Relaxed structures: VZnGa2

Films of VZnGa2 with (100) faces were cut to different thicknesses. Each has the bulk's composition, and bare surfaces. The in-plane lattice was held at the bulk's, and all atoms relaxed.

The (100) surface of VZnGa2 (I-4m2), 3.6 Å film, relaxed in PBEsol:
8
Lattice="8.541 0 0 0 3.6268 0 0 0 14.8136" pbc="T T F"
Ga 8.215 1.813 6.277
Zn 2.413 0 6.383
Ga 6.281 0 6.516
V 4.444 1.813 6.914
V 0.173 0 7.899
Ga 2.01 1.813 8.297
Zn 6.684 1.813 8.431
Ga 3.944 0 8.536

The (100) surface of VZnGa2 (I-4m2), 5.4 Å film, spin-polarized, relaxed in PBEsol:
12
Lattice="8.541 0 0 0 3.6268 0 0 0 16.6273" pbc="T T F"
Ga 6.332 0 6.343
Zn 2.223 0 6.477
Ga 8.425 1.813 6.503
V 4.322 1.813 6.551
Ga 4.371 0 8.314
V 8.535 0 8.314
Ga 2.099 1.813 8.314
Zn 6.45 1.813 8.314
V 4.322 1.813 10.076
Ga 8.425 1.813 10.124
Zn 2.223 0 10.15
Ga 6.332 0 10.284

The (100) surface of VZnGa2 (I-4m2), 7.3 Å film, relaxed in PBEsol:
16
Lattice="8.541 0 0 0 3.6268 0 0 0 18.4409" pbc="T T F"
Zn 2.628 0 6.248
Ga 6.287 0 6.422
Ga 8.044 1.813 6.53
V 4.474 1.813 6.659
Ga 2.033 1.813 7.943
V 8.52 0 8.296
Ga 4.318 0 8.4
Zn 6.403 1.813 8.549
Zn 2.132 0 9.892
Ga 0.047 1.813 10.041
V 4.249 1.813 10.145
Ga 6.303 0 10.498
V 0.203 0 11.782
Ga 3.773 0 11.911
Ga 2.016 1.813 12.019
Zn 6.899 1.813 12.193

The (100) surface of VZnGa2 (I-4m2), 9.1 Å film, spin-polarized, relaxed in PBEsol:
20
Lattice="8.541 0 0 0 3.6268 0 0 0 20.2546" pbc="T T F"
Ga 6.296 0 6.338
Zn 2.275 0 6.462
Ga 8.267 1.813 6.498
V 4.352 1.813 6.574
V 0.011 0 8.303
Ga 4.331 0 8.349
Ga 2.111 1.813 8.263
Zn 6.426 1.813 8.344
Zn 2.165 0 10.127
Ga 6.475 0 10.127
Ga 0.062 1.813 10.127
V 4.301 1.813 10.127
Ga 4.331 0 11.906
Zn 6.426 1.813 11.911
V 0.011 0 11.952
Ga 2.111 1.813 11.991
V 4.352 1.813 13.68
Zn 2.275 0 13.792
Ga 8.267 1.813 13.757
Ga 6.296 0 13.917
